Relaxed structures: In3PSb2

In In3PSb2, one P atom in 4 was replaced by Si, S or Ge. All runs used one cell of 24 atoms, in which the atoms and the lattice relaxed.

In3PSb2 (P-3m1), relaxed in r2SCAN (our DFT code):
{"group": "P-3m1", "cell": {"a": 4.072, "c": 10.715}, "sites": [["In", "1a", 0, 0, 0], ["In", "2d", "1/3", "2/3", 0.6388], ["P", "1b", 0, 0, 0.5], ["Sb", "2d", "1/3", "2/3", 0.1734]]}

In3PSb2 (P-3m1), relaxed in PBEsol (our DFT code):
{"group": "P-3m1", "cell": {"a": 4.021, "c": 10.709}, "sites": [["In", "1a", 0, 0, 0], ["In", "2d", "1/3", "2/3", 0.362], ["P", "1b", 0, 0, 0.5], ["Sb", "2d", "1/3", "2/3", 0.8259]]}

In3PSb2 (P-3m1), relaxed in optB86b-vdW (VASP):
{"group": "P-3m1", "cell": {"a": 4.064, "c": 10.82}, "sites": [["In", "1a", 0, 0, 0], ["In", "2d", "1/3", "2/3", 0.638], ["P", "1b", 0, 0, 0.5], ["Sb", "2d", "1/3", "2/3", 0.1739]]}

In3PSb2 (P-3m1), relaxed in r2SCAN+SOC (our DFT code):
{"group": "P-3m1", "cell": {"a": 4.086, "c": 10.645}, "sites": [["In", "1a", 0, 0, 0], ["In", "2d", "1/3", "2/3", 0.6393], ["P", "1b", 0, 0, 0.5], ["Sb", "2d", "1/3", "2/3", 0.1734]]}

In3PSb2 (P-3m1), relaxed in HSE06 (our DFT code):
{"group": "P-3m1", "cell": {"a": 4.05, "c": 10.75}, "sites": [["In", "1a", 0, 0, 0], ["In", "2d", "1/3", "2/3", 0.6381], ["P", "1b", 0, 0, 0.5], ["Sb", "2d", "1/3", "2/3", 0.1732]]}

In3PSb2 (P-3m1), relaxed in HISS (our DFT code):
{"group": "P-3m1", "cell": {"a": 4.036, "c": 10.683}, "sites": [["In", "1a", 0, 0, 0], ["In", "2d", "1/3", "2/3", 0.3617], ["P", "1b", 0, 0, 0.5], ["Sb", "2d", "1/3", "2/3", 0.827]]}

Si substituting for P in In3PSb2 (P-3m1), 1 in 4, relaxed in r2SCAN (our DFT code):
{"group": "P-3m1", "cell": {"a": 8.184, "c": 10.66}, "sites": [["In", "1a", 0, 0, 0], ["In", "2d", "1/3", "2/3", 0.3621], ["In", "3e", 0, 0.5, 0], ["In", "6i", 0.1676, 0.3353, 0.6379], ["P", "3f", 0, 0.5, 0.5], ["Sb", "2d", "1/3", "2/3", 0.8187], ["Sb", "6i", 0.1681, 0.3362, 0.171], ["Si", "1b", 0, 0, 0.5]]}

Si substituting for P in In3PSb2 (P-3m1), 1 in 4, relaxed in PBEsol (our DFT code):
{"group": "P-3m1", "cell": {"a": 8.09, "c": 10.635}, "sites": [["In", "1a", 0, 0, 0], ["In", "2d", "1/3", "2/3", 0.3632], ["In", "3e", 0, 0.5, 0], ["In", "6i", 0.1674, 0.3347, 0.6373], ["P", "3f", 0, 0.5, 0.5], ["Sb", "2d", "1/3", "2/3", 0.8201], ["Sb", "6i", 0.1679, 0.3359, 0.1722], ["Si", "1b", 0, 0, 0.5]]}

Si substituting for P in In3PSb2 (P-3m1), 1 in 4, relaxed in r2SCAN+SOC (our DFT code):
{"group": "P-3m1", "cell": {"a": 8.218, "c": 10.573}, "sites": [["In", "1a", 0, 0, 0], ["In", "2d", "1/3", "2/3", 0.3614], ["In", "3e", 0, 0.5, 0], ["In", "6i", 0.1677, 0.3354, 0.6383], ["P", "3f", 0, 0.5, 0.5], ["Sb", "2d", "1/3", "2/3", 0.8193], ["Sb", "6i", 0.1678, 0.3357, 0.1712], ["Si", "1b", 0, 0, 0.5]]}

Si substituting for P in In3PSb2 (P-3m1), 1 in 4, relaxed in HSE06 (our DFT code):
{"group": "P-3m1", "cell": {"a": 8.117, "c": 10.765}, "sites": [["In", "1a", 0, 0, 0], ["In", "2d", "1/3", "2/3", 0.3635], ["In", "3e", 0, 0.5, 0], ["In", "6i", 0.1677, 0.3354, 0.6365], ["P", "3f", 0, 0.5, 0.5], ["Sb", "2d", "1/3", "2/3", 0.8173], ["Sb", "6i", 0.1685, 0.337, 0.1698], ["Si", "1b", 0, 0, 0.5]]}

Si substituting for P in In3PSb2 (P-3m1), 1 in 4, relaxed in HISS (our DFT code):
{"group": "P-3m1", "cell": {"a": 8.098, "c": 10.693}, "sites": [["In", "1a", 0, 0, 0], ["In", "2d", "1/3", "2/3", 0.363], ["In", "3e", 0, 0.5, 0], ["In", "6i", 0.168, 0.336, 0.6364], ["P", "3f", 0, 0.5, 0.5], ["Sb", "2d", "1/3", "2/3", 0.8157], ["Sb", "6i", 0.1687, 0.3373, 0.1689], ["Si", "1b", 0, 0, 0.5]]}

S substituting for P in In3PSb2 (P-3m1), 1 in 4, relaxed in r2SCAN (our DFT code):
{"group": "P-3m1", "cell": {"a": 8.194, "c": 10.632}, "sites": [["In", "1a", 0, 0, 0], ["In", "2d", "1/3", "2/3", 0.3594], ["In", "3e", 0, 0.5, 0], ["In", "6i", 0.1701, 0.3403, 0.6439], ["P", "3f", 0, 0.5, 0.5], ["S", "1b", 0, 0, 0.5], ["Sb", "2d", "1/3", "2/3", 0.8353], ["Sb", "6i", 0.1653, 0.3305, 0.1766]]}

S substituting for P in In3PSb2 (P-3m1), 1 in 4, relaxed in PBEsol (our DFT code):
{"group": "P-3m1", "cell": {"a": 8.075, "c": 10.67}, "sites": [["In", "1a", 0, 0, 0], ["In", "2d", "1/3", "2/3", 0.3609], ["In", "3e", 0, 0.5, 0], ["In", "6i", 0.1701, 0.3403, 0.6422], ["P", "3f", 0, 0.5, 0.5], ["S", "1b", 0, 0, 0.5], ["Sb", "2d", "1/3", "2/3", 0.8335], ["Sb", "6i", 0.1657, 0.3313, 0.1766]]}

S substituting for P in In3PSb2 (P-3m1), 1 in 4, relaxed in r2SCAN+SOC (our DFT code):
{"group": "P-3m1", "cell": {"a": 8.204, "c": 10.605}, "sites": [["In", "1a", 0, 0, 0], ["In", "2d", "1/3", "2/3", 0.3593], ["In", "3e", 0, 0.5, 0], ["In", "6i", 0.1702, 0.3404, 0.6439], ["P", "3f", 0, 0.5, 0.5], ["S", "1b", 0, 0, 0.5], ["Sb", "2d", "1/3", "2/3", 0.8351], ["Sb", "6i", 0.1654, 0.3308, 0.1765]]}

S substituting for P in In3PSb2 (P-3m1), 1 in 4, relaxed in HSE06 (our DFT code):
{"group": "P-3m1", "cell": {"a": 8.154, "c": 10.659}, "sites": [["In", "1a", 0, 0, 0], ["In", "2d", "1/3", "2/3", 0.3602], ["In", "3e", 0, 0.5, 0], ["In", "6i", 0.1702, 0.3404, 0.6435], ["P", "3f", 0, 0.5, 0.5], ["S", "1b", 0, 0, 0.5], ["Sb", "2d", "1/3", "2/3", 0.8363], ["Sb", "6i", 0.1653, 0.3306, 0.1768]]}

S substituting for P in In3PSb2 (P-3m1), 1 in 4, relaxed in HISS (our DFT code):
{"group": "P-3m1", "cell": {"a": 8.131, "c": 10.582}, "sites": [["In", "1a", 0, 0, 0], ["In", "2d", "1/3", "2/3", 0.3599], ["In", "3e", 0, 0.5, 0], ["In", "6i", 0.1702, 0.3403, 0.6439], ["P", "3f", 0, 0.5, 0.5], ["S", "1b", 0, 0, 0.5], ["Sb", "2d", "1/3", "2/3", 0.8374], ["Sb", "6i", 0.1651, 0.3301, 0.1773]]}

Ge substituting for P in In3PSb2 (P-3m1), 1 in 4, relaxed in r2SCAN (our DFT code):
{"group": "P-3m1", "cell": {"a": 8.217, "c": 10.622}, "sites": [["Ge", "1b", 0, 0, 0.5], ["In", "1a", 0, 0, 0], ["In", "2d", "1/3", "2/3", 0.3615], ["In", "3e", 0, 0.5, 0], ["In", "6i", 0.1698, 0.3397, 0.6399], ["P", "3f", 0, 0.5, 0.5], ["Sb", "2d", "1/3", "2/3", 0.8204], ["Sb", "6i", 0.1679, 0.3358, 0.1715]]}

Ge substituting for P in In3PSb2 (P-3m1), 1 in 4, relaxed in PBEsol (our DFT code):
{"group": "P-3m1", "cell": {"a": 8.131, "c": 10.576}, "sites": [["Ge", "1b", 0, 0, 0.5], ["In", "1a", 0, 0, 0], ["In", "2d", "1/3", "2/3", 0.3626], ["In", "3e", 0, 0.5, 0], ["In", "6i", 0.1698, 0.3396, 0.6395], ["P", "3f", 0, 0.5, 0.5], ["Sb", "2d", "1/3", "2/3", 0.8222], ["Sb", "6i", 0.1678, 0.3356, 0.1726]]}

Ge substituting for P in In3PSb2 (P-3m1), 1 in 4, relaxed in optB86b-vdW (VASP):
{"group": "P-3m1", "cell": {"a": 8.214, "c": 10.695}, "sites": [["Ge", "1b", 0, 0, 0.5], ["In", "1a", 0, 0, 0], ["In", "2d", "1/3", "2/3", 0.3625], ["In", "3e", 0, 0.5, 0], ["In", "6i", 0.1698, 0.3396, 0.6394], ["P", "3f", 0, 0.5, 0.5], ["Sb", "2d", "1/3", "2/3", 0.8217], ["Sb", "6i", 0.1678, 0.3356, 0.1721]]}

Ge substituting for P in In3PSb2 (P-3m1), 1 in 4, relaxed in r2SCAN+SOC (our DFT code):
{"group": "P-3m1", "cell": {"a": 8.245, "c": 10.55}, "sites": [["Ge", "1b", 0, 0, 0.5], ["In", "1a", 0, 0, 0], ["In", "2d", "1/3", "2/3", 0.361], ["In", "3e", 0, 0.5, 0], ["In", "6i", 0.1699, 0.3397, 0.6401], ["P", "3f", 0, 0.5, 0.5], ["Sb", "2d", "1/3", "2/3", 0.821], ["Sb", "6i", 0.1677, 0.3355, 0.1715]]}

Ge substituting for P in In3PSb2 (P-3m1), 1 in 4, relaxed in HSE06 (our DFT code):
{"group": "P-3m1", "cell": {"a": 8.156, "c": 10.717}, "sites": [["Ge", "1b", 0, 0, 0.5], ["In", "1a", 0, 0, 0], ["In", "2d", "1/3", "2/3", 0.363], ["In", "3e", 0, 0.5, 0], ["In", "6i", 0.1702, 0.3403, 0.6388], ["P", "3f", 0, 0.5, 0.5], ["Sb", "2d", "1/3", "2/3", 0.8188], ["Sb", "6i", 0.1685, 0.3369, 0.1702]]}

Ge substituting for P in In3PSb2 (P-3m1), 1 in 4, relaxed in HISS (our DFT code):
{"group": "P-3m1", "cell": {"a": 8.127, "c": 10.661}, "sites": [["Ge", "1b", 0, 0, 0.5], ["In", "1a", 0, 0, 0], ["In", "2d", "1/3", "2/3", 0.3626], ["In", "3e", 0, 0.5, 0], ["In", "6i", 0.1702, 0.3404, 0.6386], ["P", "3f", 0, 0.5, 0.5], ["Sb", "2d", "1/3", "2/3", 0.8171], ["Sb", "6i", 0.1686, 0.3373, 0.1694]]}
